Relaxed structures: NOF

Hydrostatic pressure was applied to NOF. The atoms and the lattice relaxed at each pressure.

NOF (P212121), relaxed in rVV10 (our DFT code):
{"group": "P2_12_12_1", "cell": {"a": 3.854, "b": 3.987, "c": 10.554}, "sites": [["F", "4a", 0.118, 0.1596, 0.1371], ["N", "4a", 0.2223, 0.0903, 0.8345], ["O", "4a", 0.2149, 0.8832, 0.905]]}

NOF (P212121), at 1.5 GPa, relaxed in rVV10 (our DFT code) (doubtful: the cells may differ in a second way, such as a distortion that only some of them made, so their differences needn't come from the stated change):
{"group": "P2_12_12_1", "cell": {"a": 3.541, "b": 4.179, "c": 9.691}, "sites": [["F", "4a", 0.0375, 0.0001, 0.3993], ["N", "4a", 0.2282, 0, 0.0843], ["O", "4a", 0.0395, 0.9997, 0.6608]]}

NOF (P212121), at 1.5 GPa, relaxed in r2SCAN+D3(BJ) (our DFT code) (doubtful: it relaxed to a cell whose proportions differ from the given one's by over 8%):
{"group": "P2_12_12_1", "cell": {"a": 3.526, "b": 4.466, "c": 9.233}, "sites": [["F", "4a", 0.0107, 0.9999, 0.4028], ["N", "4a", 0.227, 0.0001, 0.5779], ["O", "4a", 0.0007, 0.9996, 0.6597]]}

NOF (P212121), at 1.5 GPa, relaxed in LDA (CP2K) (doubtful: it relaxed to a cell whose proportions differ from the given one's by over 8%):
{"group": "P2_12_12_1", "cell": {"a": 3.416, "b": 4.379, "c": 8.99}, "sites": [["F", "4a", 0.0009, 0.4995, 0.0909], ["N", "4a", 0.212, 0.0001, 0.5807], ["O", "4a", 0.0252, 0.5001, 0.8331]]}

NOF (P212121), at 3 GPa, relaxed in rVV10 (our DFT code) (doubtful: the cells may differ in a second way, such as a distortion that only some of them made, so their differences needn't come from the stated change):
{"group": "P2_12_12_1", "cell": {"a": 3.473, "b": 4.138, "c": 9.532}, "sites": [["F", "4a", 0.0289, 0.9998, 0.3961], ["N", "4a", 0.2355, 0.9998, 0.0857], ["O", "4a", 0.025, 0.0001, 0.6623]]}

NOF (P212121), at 3 GPa, relaxed in r2SCAN+D3(BJ) (our DFT code) (doubtful: the cells may differ in a second way, such as a distortion that only some of them made, so their differences needn't come from the stated change):
{"group": "P2_12_12_1", "cell": {"a": 3.445, "b": 4.297, "c": 9.203}, "sites": [["F", "4a", 0.0128, 0, 0.3987], ["N", "4a", 0.2392, 0, 0.5811], ["O", "4a", 0.0044, 0.9999, 0.6612]]}

NOF (P212121), at 4.5 GPa, relaxed in rVV10 (our DFT code) (doubtful: the cells may differ in a second way, such as a distortion that only some of them made, so their differences needn't come from the stated change):
{"group": "P2_12_12_1", "cell": {"a": 3.426, "b": 4.101, "c": 9.42}, "sites": [["F", "4a", 0.0245, 0.0002, 0.3938], ["N", "4a", 0.2388, 0, 0.0866], ["O", "4a", 0.0166, 0.9999, 0.6632]]}

NOF (started in P212121), at 4.5 GPa, relaxed in r2SCAN+D3(BJ) (our DFT code) (doubtful: the cells may differ in a second way, such as a distortion that only some of them made, so their differences needn't come from the stated change):
{"group": "Pnma", "cell": {"a": 9.163, "b": 4.198, "c": 3.395}, "sites": [["F", "4c", 0.1455, 0.25, 0.5137], ["N", "4c", 0.1672, 0.75, 0.2463], ["O", "4c", 0.088, 0.75, 0.0058]]}

NOF (P212121), at 4.5 GPa, relaxed in LDA (SIESTA) (doubtful: the cells may differ in a second way, such as a distortion that only some of them made, so their differences needn't come from the stated change):
{"group": "P2_12_12_1", "cell": {"a": 3.24, "b": 4.119, "c": 8.934}, "sites": [["F", "4a", 0.0045, 0.5002, 0.0964], ["N", "4a", 0.2324, 0.9999, 0.5846], ["O", "4a", 0.0239, 0.4999, 0.8292]]}
